Relaxed structures: La2O3

Films of La2O3 with (0001) faces were cut to different thicknesses. Each has the bulk's composition, and bare surfaces. The in-plane lattice was held at the bulk's, and all atoms relaxed.

The (0001) surface of La2O3 (P-3m1), 6.2 Å film, relaxed in PBE (VASP):
5
Lattice="3.9376 0 0 -1.9688 3.4101 0 0 0 17.385" pbc="T T F"
O 1.969 1.137 6.547
La 0 2.273 7.166
O 0 0 8.693
La 1.969 1.137 10.219
O 0 2.273 10.838

The (0001) surface of La2O3 (P-3m1), 12.4 Å film, relaxed in PBE (VASP):
10
Lattice="3.9376 0 0 -1.9688 3.4101 0 0 0 23.5674" pbc="T T F"
O 1.969 1.137 6.547
La 0 2.273 7.165
O 0 0 8.704
La 1.969 1.137 10.221
O 0 2.273 10.886
O 1.969 1.137 12.682
La 0 2.273 13.347
O 0 0 14.864
La 1.969 1.137 16.403
O 0 2.273 17.02

The (0001) surface of La2O3 (P-3m1), 18.5 Å film, relaxed in PBE (VASP):
15
Lattice="3.9376 0 0 -1.9688 3.4101 0 0 0 29.7497" pbc="T T F"
O 1.969 1.137 6.54
La 0 2.273 7.158
O 0 0 8.698
La 1.969 1.137 10.217
O 0 2.273 10.882
O 1.969 1.137 12.679
La 0 2.273 13.343
O 0 0 14.875
La 1.969 1.137 16.407
O 0 2.273 17.071
O 1.969 1.137 18.868
La 0 2.273 19.533
O 0 0 21.052
La 1.969 1.137 22.592
O 0 2.273 23.209
